Computed properties of CuSnBiSb (Pm)

This crystal was derived from NiSnSb2 (P3m1; itself made from GaSb by substitution) by making a 1 + 1 superlattice of Sb and Bi (11-20) planes (on the ordered crystal's own axes), then replacing Ni by Cu.

How was it computed?
The geometry is from PBEsol (VASP, 500 eV cutoff) under symmetry constraints. Single-point runs followed with the hybrid HSE06 (VASP). Values from the machine-learned potential MACE-MPA-0 follow a separate relaxation.

Computing times, on virtual CPUs of a shared Intel Xeon server
Method | k-points | One run
PBEsol (VASP) | 10×6×5 | 2.5 min on 6 CPUs
r2SCAN (VASP) | 10×6×5 | 8 min on 8 CPUs
HSE06 (VASP) | 8×6×4 | 57 min on 16 CPUs
MACE-MPA-0 | n/a | under 1 s on 1 CPU
One run is the wall time to compute the 8-atom cell from scratch, at fixed geometry with those k-points, plus any analysis of its bands, orbitals and charges, which differs between methods. HSE06 (VASP) takes its exact exchange from every second k-point along each axis.

HSE06 tends to make a metal's bands too wide and its moments too large, so a GGA is often nearer to measurement. The density of states is a broadened average over interpolated bands, and can be 20% or more from the value at the Fermi level itself.

Where are the atoms?
The crystal is monoclinic (Pm). Its primitive cell in fractional coordinates:
a, b, c = 4.322, 7.497, 7.445 Å; α, β, γ = 89.83°, 90°, 90°
Cu 0 0.6552 0.9623
Cu 0.5 0.1792 0.0032
Sn 0 0.9986 0.5253
Sn 0.5 0.5 0.5248
Bi 0 0.0009 0.9159
Bi 0 0.6661 0.3219
Sb 0.5 0.499 0.9025
Sb 0.5 0.1676 0.3437

What does the calculation predict?
Property | Method and value
Formation energy (eV/atom) | PBEsol gives 0.193, MACE-MPA-0 gives 0.135
Volume per atom (Å³) | PBEsol gives 30.16, MACE-MPA-0 gives 31.73
Bulk modulus (GPa) | MACE-MPA-0 gives 43
Density of states at E_F (states/eV per atom) | PBEsol gives 0.35, HSE06 gives 0.28

It has no band gap in PBEsol, and the states at the Fermi level are mainly Bi p, Cu d and Sb p. It has none in HSE06 either.

What is known of its stability?
At 0 K, MACE-MPA-0 finds no imaginary vibration in a supercell of 16 atoms. In PBEsol it is unstable against its elements.